Relaxed structures: La6Mn2InGaS14

In La6Mn2InGaS14, the spins of the Mn atoms were started parallel, alternating in sign from one plane of Mn to the next, or absent. The atoms, the lattice and the sizes of the moments relaxed in each state.

La6Mn2InGaS14 (P3), spins ferromagnetic, relaxed in HSE06:
{"group": "P3", "cell": {"a": 10.21, "c": 6.256}, "sites": [["Ga", "1c", "2/3", "1/3", 0.9079], ["In", "1b", "1/3", "2/3", 0.4201], ["La", "3d", 0.143, 0.7696, 0.9937], ["La", "3d", 0.3785, 0.1473, 0.4873], ["Mn", "1a", 0, 0, 0.2904], ["Mn", "1a", 0, 0, 0.7882], ["S", "1b", "1/3", "2/3", 0.8028], ["S", "1c", "2/3", "1/3", 0.269], ["S", "3d", 0.0849, 0.5124, 0.2517], ["S", "3d", 0.095, 0.8587, 0.5549], ["S", "3d", 0.2339, 0.0932, 0.0546], ["S", "3d", 0.5199, 0.42, 0.7579]]}

La6Mn2InGaS14 (P3), spins ferromagnetic, relaxed in PBEsol:
{"group": "P3", "cell": {"a": 10.105, "c": 6.081}, "sites": [["Ga", "1c", "2/3", "1/3", 0.9116], ["In", "1b", "1/3", "2/3", 0.4218], ["La", "3d", 0.1432, 0.7714, 0.9995], ["La", "3d", 0.3765, 0.148, 0.4937], ["Mn", "1a", 0, 0, 0.2756], ["Mn", "1a", 0, 0, 0.7738], ["S", "1b", "1/3", "2/3", 0.8139], ["S", "1c", "2/3", "1/3", 0.2804], ["S", "3d", 0.0796, 0.5103, 0.2566], ["S", "3d", 0.0942, 0.8583, 0.5437], ["S", "3d", 0.2337, 0.0923, 0.0432], ["S", "3d", 0.5187, 0.4231, 0.7638]]}

La6Mn2InGaS14 (P3), spins ferromagnetic, relaxed in r2SCAN:
{"group": "P3", "cell": {"a": 10.226, "c": 6.255}, "sites": [["Ga", "1c", "2/3", "1/3", 0.9079], ["In", "1b", "1/3", "2/3", 0.4203], ["La", "3d", 0.144, 0.7708, 0.9941], ["La", "3d", 0.3785, 0.1487, 0.4875], ["Mn", "1a", 0, 0, 0.287], ["Mn", "1a", 0, 0, 0.7845], ["S", "1b", "1/3", "2/3", 0.8035], ["S", "1c", "2/3", "1/3", 0.2685], ["S", "3d", 0.0837, 0.5133, 0.254], ["S", "3d", 0.0953, 0.86, 0.5535], ["S", "3d", 0.2328, 0.0933, 0.0531], ["S", "3d", 0.5211, 0.4216, 0.7602]]}

La6Mn2InGaS14 (P3), spins ferromagnetic, relaxed in r2SCAN+rVV10:
{"group": "P3", "cell": {"a": 10.185, "c": 6.189}, "sites": [["Ga", "1c", "2/3", "1/3", 0.9099], ["In", "1b", "1/3", "2/3", 0.4216], ["La", "3d", 0.1448, 0.7717, 0.9968], ["La", "3d", 0.3781, 0.1496, 0.4903], ["Mn", "1a", 0, 0, 0.2827], ["Mn", "1a", 0, 0, 0.7805], ["S", "1b", "1/3", "2/3", 0.8075], ["S", "1c", "2/3", "1/3", 0.2727], ["S", "3d", 0.0817, 0.5132, 0.2573], ["S", "3d", 0.0958, 0.859, 0.5469], ["S", "3d", 0.2344, 0.0938, 0.0465], ["S", "3d", 0.5213, 0.4235, 0.7635]]}

La6Mn2InGaS14 (P3), spins ferromagnetic, relaxed in HISS:
{"group": "P3", "cell": {"a": 10.211, "c": 6.243}, "sites": [["Ga", "1c", "2/3", "1/3", 0.9092], ["In", "1b", "1/3", "2/3", 0.421], ["La", "3d", 0.1415, 0.7679, 0.9936], ["La", "3d", 0.3787, 0.1459, 0.4875], ["Mn", "1a", 0, 0, 0.2894], ["Mn", "1a", 0, 0, 0.7873], ["S", "1b", "1/3", "2/3", 0.8019], ["S", "1c", "2/3", "1/3", 0.2683], ["S", "3d", 0.0866, 0.5126, 0.2534], ["S", "3d", 0.0942, 0.8577, 0.5533], ["S", "3d", 0.2341, 0.0924, 0.053], ["S", "3d", 0.5201, 0.4185, 0.7598]]}

La6Mn2InGaS14 (P3), spins alternating (0001) planes, relaxed in HSE06:
{"group": "P3", "cell": {"a": 10.227, "c": 6.215}, "sites": [["Ga", "1b", "1/3", "2/3", 0.9093], ["In", "1a", 0, 0, 0.4209], ["La", "3d", 0.0446, 0.4792, 0.4892], ["La", "3d", 0.2938, 0.1918, 0.9954], ["Mn", "1c", "2/3", "1/3", 0.2892], ["Mn", "1c", "2/3", "1/3", 0.7869], ["S", "1a", 0, 0, 0.8057], ["S", "1b", "1/3", "2/3", 0.2721], ["S", "3d", 0.093, 0.2481, 0.2527], ["S", "3d", 0.1859, 0.7523, 0.7592], ["S", "3d", 0.431, 0.2397, 0.551], ["S", "3d", 0.5253, 0.1, 0.0507]]}

La6Mn2InGaS14 (P3), spins alternating (0001) planes, relaxed in PBEsol:
{"group": "P3", "cell": {"a": 10.147, "c": 5.982}, "sites": [["Ga", "1c", "2/3", "1/3", 0.9152], ["In", "1b", "1/3", "2/3", 0.4239], ["La", "3d", 0.1392, 0.7688, 0.0036], ["La", "3d", 0.3749, 0.1441, 0.4987], ["Mn", "1a", 0, 0, 0.2775], ["Mn", "1a", 0, 0, 0.7761], ["S", "1b", "1/3", "2/3", 0.8214], ["S", "1c", "2/3", "1/3", 0.2885], ["S", "3d", 0.0805, 0.5081, 0.2592], ["S", "3d", 0.0899, 0.8576, 0.5319], ["S", "3d", 0.2302, 0.0881, 0.0314], ["S", "3d", 0.5168, 0.4203, 0.7671]]}

La6Mn2InGaS14 (P3), spins alternating (0001) planes, relaxed in r2SCAN:
{"group": "P3", "cell": {"a": 10.249, "c": 6.199}, "sites": [["Ga", "1c", "2/3", "1/3", 0.9096], ["In", "1b", "1/3", "2/3", 0.4213], ["La", "3d", 0.1419, 0.7694, 0.9965], ["La", "3d", 0.3777, 0.1466, 0.4901], ["Mn", "1a", 0, 0, 0.2866], ["Mn", "1a", 0, 0, 0.7843], ["S", "1b", "1/3", "2/3", 0.8073], ["S", "1c", "2/3", "1/3", 0.2724], ["S", "3d", 0.0841, 0.5121, 0.2553], ["S", "3d", 0.0933, 0.8591, 0.5478], ["S", "3d", 0.2318, 0.0914, 0.0475], ["S", "3d", 0.5201, 0.4202, 0.7617]]}

La6Mn2InGaS14 (P3), spins alternating (0001) planes, relaxed in r2SCAN+rVV10:
{"group": "P3", "cell": {"a": 10.211, "c": 6.132}, "sites": [["Ga", "1b", "1/3", "2/3", 0.9119], ["In", "1a", 0, 0, 0.4228], ["La", "3d", 0.0439, 0.4805, 0.4932], ["La", "3d", 0.2944, 0.1911, 0.9993], ["Mn", "1c", "2/3", "1/3", 0.2818], ["Mn", "1c", "2/3", "1/3", 0.7798], ["S", "1a", 0, 0, 0.8116], ["S", "1b", "1/3", "2/3", 0.2771], ["S", "3d", 0.0962, 0.251, 0.2586], ["S", "3d", 0.1868, 0.755, 0.7652], ["S", "3d", 0.4312, 0.2399, 0.541], ["S", "3d", 0.5251, 0.1002, 0.0405]]}

La6Mn2InGaS14 (P3), spins alternating (0001) planes, relaxed in HISS:
{"group": "P3", "cell": {"a": 10.226, "c": 6.208}, "sites": [["Ga", "1c", "2/3", "1/3", 0.9102], ["In", "1b", "1/3", "2/3", 0.4216], ["La", "3d", 0.1404, 0.7671, 0.995], ["La", "3d", 0.3782, 0.1448, 0.489], ["Mn", "1a", 0, 0, 0.2882], ["Mn", "1a", 0, 0, 0.7863], ["S", "1b", "1/3", "2/3", 0.8042], ["S", "1c", "2/3", "1/3", 0.2708], ["S", "3d", 0.0869, 0.512, 0.2543], ["S", "3d", 0.0931, 0.8571, 0.5501], ["S", "3d", 0.2337, 0.0914, 0.0499], ["S", "3d", 0.5196, 0.4178, 0.7608]]}

La6Mn2InGaS14 (P3), no spin, relaxed in HSE06:
{"group": "P3", "cell": {"a": 10.114, "c": 6.156}, "sites": [["Ga", "1c", "2/3", "1/3", 0.8992], ["In", "1b", "1/3", "2/3", 0.4122], ["La", "3d", 0.1474, 0.7783, 0.9851], ["La", "3d", 0.3757, 0.1525, 0.4764], ["Mn", "1a", 0, 0, 0.341], ["Mn", "1a", 0, 0, 0.78], ["S", "1b", "1/3", "2/3", 0.7989], ["S", "1c", "2/3", "1/3", 0.2634], ["S", "3d", 0.0809, 0.5137, 0.2487], ["S", "3d", 0.0908, 0.8723, 0.5622], ["S", "3d", 0.2104, 0.0865, 0.0679], ["S", "3d", 0.5206, 0.4244, 0.7543]]}

La6Mn2InGaS14 (P3), no spin, relaxed in PBEsol (doubtful: this method may have relaxed the cell to another structure than the given one):
{"group": "P3", "cell": {"a": 9.952, "c": 6.072}, "sites": [["Ga", "1c", "2/3", "1/3", 0.8975], ["In", "1b", "1/3", "2/3", 0.4071], ["La", "3d", 0.1542, 0.7847, 0.9826], ["La", "3d", 0.3742, 0.1593, 0.4772], ["Mn", "1a", 0, 0, 0.3137], ["Mn", "1a", 0, 0, 0.8131], ["S", "1b", "1/3", "2/3", 0.7988], ["S", "1c", "2/3", "1/3", 0.2654], ["S", "3d", 0.0731, 0.5147, 0.2508], ["S", "3d", 0.091, 0.8796, 0.5634], ["S", "3d", 0.2098, 0.0887, 0.0633], ["S", "3d", 0.5229, 0.433, 0.757]]}

La6Mn2InGaS14 (P3), no spin, relaxed in r2SCAN:
{"group": "P3", "cell": {"a": 10.113, "c": 6.172}, "sites": [["Ga", "1c", "2/3", "1/3", 0.8996], ["In", "1b", "1/3", "2/3", 0.4113], ["La", "3d", 0.1496, 0.7802, 0.9835], ["La", "3d", 0.3754, 0.1551, 0.4766], ["Mn", "1a", 0, 0, 0.3341], ["Mn", "1a", 0, 0, 0.7858], ["S", "1b", "1/3", "2/3", 0.7977], ["S", "1c", "2/3", "1/3", 0.2623], ["S", "3d", 0.0792, 0.5149, 0.2513], ["S", "3d", 0.0909, 0.8752, 0.5616], ["S", "3d", 0.2093, 0.0868, 0.0656], ["S", "3d", 0.5224, 0.4271, 0.7573]]}

La6Mn2InGaS14 (P3), no spin, relaxed in r2SCAN+rVV10:
{"group": "P3", "cell": {"a": 10.047, "c": 6.138}, "sites": [["Ga", "1c", "2/3", "1/3", 0.8999], ["In", "1b", "1/3", "2/3", 0.4112], ["La", "3d", 0.1536, 0.7837, 0.9845], ["La", "3d", 0.3756, 0.1591, 0.4776], ["Mn", "1a", 0, 0, 0.3305], ["Mn", "1a", 0, 0, 0.7833], ["S", "1b", "1/3", "2/3", 0.7987], ["S", "1c", "2/3", "1/3", 0.2636], ["S", "3d", 0.0762, 0.5167, 0.2543], ["S", "3d", 0.0935, 0.8758, 0.5586], ["S", "3d", 0.2109, 0.0891, 0.0621], ["S", "3d", 0.5244, 0.4316, 0.7601]]}

La6Mn2InGaS14 (P3), no spin, relaxed in HISS:
{"group": "P3", "cell": {"a": 10.139, "c": 6.124}, "sites": [["Ga", "1c", "2/3", "1/3", 0.9012], ["In", "1b", "1/3", "2/3", 0.415], ["La", "3d", 0.1446, 0.7756, 0.9876], ["La", "3d", 0.3765, 0.1498, 0.4777], ["Mn", "1a", 0, 0, 0.3404], ["Mn", "1a", 0, 0, 0.7707], ["S", "1b", "1/3", "2/3", 0.8009], ["S", "1c", "2/3", "1/3", 0.2645], ["S", "3d", 0.0834, 0.5135, 0.2514], ["S", "3d", 0.0903, 0.8692, 0.5576], ["S", "3d", 0.2128, 0.0861, 0.0645], ["S", "3d", 0.52, 0.4214, 0.7565]]}
